Relaxed structures: Cu3SbS4

In Cu3SbS4, one S atom in 16 was replaced by Si or Ge. All runs used one cell of 32 atoms, in which the atoms and the lattice relaxed.

Cu3SbS4 (I-42m), relaxed in r2SCAN+D3(BJ):
{"group": "I-42m", "cell": {"a": 5.338, "c": 10.673}, "sites": [["Cu", "2a", 0, 0, 0], ["Cu", "4d", 0, 0.5, 0.25], ["S", "8i", 0.238, 0.238, 0.8682], ["Sb", "2b", 0, 0, 0.5]]}

Si substituting for S in Cu3SbS4 (I-42m), 1 in 16, relaxed in r2SCAN:
32
Lattice="5.3958 -5.3958 -0.0315 -5.343 -5.343 0 0.0575 -5.4005 -10.8068" pbc="T T T"
Sb -2.584 -8.102 -10.78
Cu 0.074 -5.417 -10.748
S 1.379 -12.065 -9.445
S -1.154 -9.532 -9.372
S 1.401 -6.744 -9.432
S 4.215 -9.558 -9.327
Cu 0.183 -13.502 -8.122
Cu 2.815 -10.869 -8.122
Cu -2.561 -10.831 -8.118
Cu 0.145 -8.125 -8.118
S -1.246 -12.227 -6.876
S 1.541 -9.44 -6.876
S -3.837 -9.431 -6.827
S -1.255 -6.849 -6.827
Cu 2.68 -8.023 -5.514
Sb 0.034 -10.72 -5.415
Cu -2.601 -8.085 -5.433
Sb -0.044 -5.299 -5.364
S 1.436 -6.779 -4.073
S -1.364 -9.322 -3.955
S -3.904 -6.782 -4.043
Si -1.56 -3.783 -3.833
Cu 0.014 -7.988 -2.727
Cu 2.645 -5.357 -2.727
Cu -2.784 -5.344 -2.674
Cu 0.001 -2.559 -2.674
S -1.281 -6.554 -1.512
S 1.211 -4.062 -1.512
S 1.24 -9.421 -1.427
S 4.078 -6.583 -1.427
Sb -2.58 -8.106 -0.04
Cu 0.036 -5.379 -0.042

Si substituting for S in Cu3SbS4 (I-42m), 1 in 16, relaxed in PBEsol:
32
Lattice="5.3593 -5.3593 -0.032 -5.3183 -5.3183 0 0.0522 -5.3705 -10.68" pbc="T T T"
Sb -2.562 -8.074 -10.651
Cu 0.076 -5.394 -10.628
S 1.345 -11.982 -9.317
S 1.377 -6.695 -9.311
S -1.123 -9.513 -9.208
S 4.203 -9.521 -9.216
Cu 0.179 -13.435 -8.04
Cu -2.55 -10.792 -8.014
Cu 2.798 -10.816 -8.04
Cu 0.155 -8.086 -8.014
S -1.259 -12.205 -6.809
S -3.808 -9.381 -6.763
S 1.568 -9.378 -6.809
S -1.256 -6.828 -6.763
Cu 2.639 -7.957 -5.459
Sb 0.008 -10.644 -5.353
Cu -2.596 -8.041 -5.392
Sb -0.057 -5.261 -5.288
S -3.87 -6.767 -4.003
S 1.435 -6.753 -4
S -1.411 -9.226 -3.881
Si -1.588 -3.731 -3.746
Cu -0.003 -7.935 -2.696
Cu 2.616 -5.315 -2.696
Cu -2.806 -5.331 -2.635
Cu 0.013 -2.512 -2.635
S -1.259 -6.476 -1.512
S 1.157 -4.06 -1.512
S 1.19 -9.381 -1.44
S 4.063 -6.509 -1.44
Sb -2.571 -8.066 -0.063
Cu 0.027 -5.345 -0.026

Si substituting for S in Cu3SbS4 (I-42m), 1 in 16, relaxed in HSE06:
32
Lattice="5.4217 -5.4217 -0.0381 -5.3446 -5.3446 0 0.076 -5.4206 -10.9274" pbc="T T T"
Sb -2.583 -8.106 -10.901
Cu 0.084 -5.429 -10.848
S 1.449 -12.138 -9.598
S -1.189 -9.501 -9.55
S 1.45 -6.795 -9.554
S 4.181 -9.525 -9.491
Cu 0.21 -13.524 -8.213
Cu 2.834 -10.9 -8.213
Cu -2.558 -10.825 -8.21
Cu 0.136 -8.131 -8.21
S -1.191 -12.189 -6.922
S -3.869 -9.461 -6.893
S 1.5 -9.498 -6.922
S -1.228 -6.82 -6.893
Cu 2.706 -8.051 -5.569
Sb 0.091 -10.781 -5.484
Cu -2.576 -8.114 -5.517
Sb -0.039 -5.305 -5.443
S 1.429 -6.774 -4.159
S -1.266 -9.424 -4.072
S -3.918 -6.771 -4.097
Si -1.53 -3.814 -3.89
Cu 0.072 -8.023 -2.782
Cu 2.678 -5.416 -2.782
Cu -2.77 -5.381 -2.67
Cu 0.037 -2.575 -2.67
S -1.294 -6.669 -1.485
S 1.324 -4.051 -1.485
S 1.326 -9.42 -1.4
S 4.075 -6.67 -1.4
Cu 0.044 -5.388 -0.068
Sb 2.753 -2.753 -0.021

Ge substituting for S in Cu3SbS4 (I-42m), 1 in 16, relaxed in r2SCAN:
32
Lattice="5.4065 -5.4065 -0.0389 -5.3535 -5.3535 0 0.0649 -5.4184 -10.8192" pbc="T T T"
Sb -2.576 -8.13 -10.781
Cu 0.084 -5.438 -10.758
S 1.392 -12.099 -9.462
S 1.42 -6.773 -9.457
S -1.141 -9.566 -9.374
S 4.241 -9.594 -9.336
Cu 0.205 -13.549 -8.144
Cu -2.548 -10.879 -8.133
Cu 2.842 -10.912 -8.144
Cu 0.172 -8.159 -8.133
S -1.226 -12.275 -6.895
S 1.568 -9.481 -6.895
S -3.822 -9.471 -6.843
S -1.236 -6.885 -6.843
Cu 2.624 -7.978 -5.594
Sb 0.024 -10.731 -5.432
Cu -2.594 -8.113 -5.449
Sb -0.033 -5.32 -5.393
S -3.91 -6.797 -4.073
S 1.436 -6.79 -4.081
S -1.374 -9.333 -3.949
Ge -1.597 -3.756 -3.804
Cu 0.004 -7.998 -2.734
Cu 2.644 -5.358 -2.734
Cu -2.856 -5.407 -2.632
Cu 0.054 -2.497 -2.632
S -1.282 -6.552 -1.519
S 1.199 -4.072 -1.519
S 1.232 -9.429 -1.431
S 4.075 -6.585 -1.431
Sb -2.575 -8.132 -0.049
Cu 0.035 -5.389 -0.038

Ge substituting for S in Cu3SbS4 (I-42m), 1 in 16, relaxed in PBEsol:
32
Lattice="5.3686 -5.3686 -0.0401 -5.3255 -5.3255 0 0.0613 -5.3868 -10.6962" pbc="T T T"
Cu 0.087 -10.738 -10.713
Sb -2.548 -8.103 -10.656
Cu 0.092 -5.417 -10.645
S 1.363 -12.014 -9.34
S 1.397 -6.723 -9.338
S 4.228 -9.554 -9.235
S -1.106 -9.545 -9.209
Cu 0.205 -13.479 -8.068
Cu 2.827 -10.856 -8.068
Cu -2.534 -10.838 -8.028
Cu 0.187 -8.117 -8.028
S -1.231 -12.25 -6.831
S -3.789 -9.416 -6.783
S 1.599 -9.42 -6.831
S -1.235 -6.862 -6.783
Cu 2.585 -7.91 -5.541
Sb -0.003 -10.648 -5.374
Cu -2.586 -8.065 -5.41
Sb -0.047 -5.279 -5.323
S -3.875 -6.776 -4.038
S 1.434 -6.759 -4.012
S -1.42 -9.231 -3.876
Ge -1.624 -3.701 -3.719
Cu -0.011 -7.938 -2.705
Cu 2.612 -5.315 -2.705
Cu -2.875 -5.395 -2.591
Cu 0.069 -2.451 -2.591
S -1.257 -6.471 -1.516
S 1.146 -4.069 -1.516
S 1.183 -9.382 -1.445
S 4.057 -6.509 -1.445
Sb -2.564 -8.087 -0.075

Ge substituting for S in Cu3SbS4 (I-42m), 1 in 16, relaxed in r2SCAN+D3(BJ):
32
Lattice="5.3709 -5.3709 -0.0375 -5.3151 -5.3151 0 0.0649 -5.3799 -10.7591" pbc="T T T"
Sb -2.554 -8.076 -10.722
Cu 0.086 -5.401 -10.692
S 1.385 -12.015 -9.414
S 1.415 -6.73 -9.409
S -1.13 -9.5 -9.319
S 4.216 -9.531 -9.273
Cu 0.22 -13.456 -8.095
Cu -2.526 -10.81 -8.087
Cu 2.826 -10.85 -8.095
Cu 0.18 -8.104 -8.087
S -1.208 -12.193 -6.859
S 1.562 -9.422 -6.859
S -3.787 -9.408 -6.805
S -1.222 -6.843 -6.805
Cu 2.608 -7.923 -5.566
Sb 0.023 -10.654 -5.401
Cu -2.572 -8.058 -5.42
Sb -0.043 -5.272 -5.358
S -3.879 -6.751 -4.057
S 1.426 -6.741 -4.062
S -1.364 -9.267 -3.921
Ge -1.593 -3.722 -3.777
Cu 0.007 -7.933 -2.718
Cu 2.618 -5.322 -2.718
Cu -2.848 -5.368 -2.617
Cu 0.053 -2.467 -2.617
S -1.276 -6.501 -1.512
S 1.186 -4.039 -1.512
S 1.217 -9.36 -1.42
S 4.045 -6.532 -1.42
Sb -2.546 -8.084 -0.051
Cu 0.036 -5.351 -0.039

Ge substituting for S in Cu3SbS4 (I-42m), 1 in 16, relaxed in HSE06:
32
Lattice="5.4357 -5.4357 -0.0419 -5.3601 -5.3601 0 0.079 -5.4392 -10.9252" pbc="T T T"
Sb -2.588 -8.132 -10.892
Cu 0.095 -5.455 -10.838
S 1.453 -12.174 -9.596
S -1.19 -9.53 -9.552
S 1.47 -6.83 -9.566
S 4.215 -9.575 -9.466
Cu 0.23 -13.579 -8.212
Cu 2.859 -10.951 -8.212
Cu -2.558 -10.875 -8.22
Cu 0.155 -8.163 -8.22
S -1.183 -12.238 -6.932
S -3.86 -9.508 -6.893
S 1.518 -9.538 -6.932
S -1.213 -6.86 -6.893
Cu 2.651 -8.011 -5.644
Sb 0.083 -10.803 -5.496
Cu -2.568 -8.153 -5.525
Sb -0.027 -5.333 -5.448
S 1.432 -6.792 -4.156
S -1.265 -9.455 -4.064
S -3.93 -6.79 -4.124
Ge -1.568 -3.792 -3.84
Cu 0.058 -8.035 -2.781
Cu 2.675 -5.418 -2.781
Cu -2.859 -5.457 -2.623
Cu 0.096 -2.501 -2.623
S -1.304 -6.668 -1.501
S 1.308 -4.056 -1.501
S 1.315 -9.435 -1.399
S 4.075 -6.675 -1.399
Cu 0.042 -5.402 -0.079
Sb -2.577 -8.143 -0.025
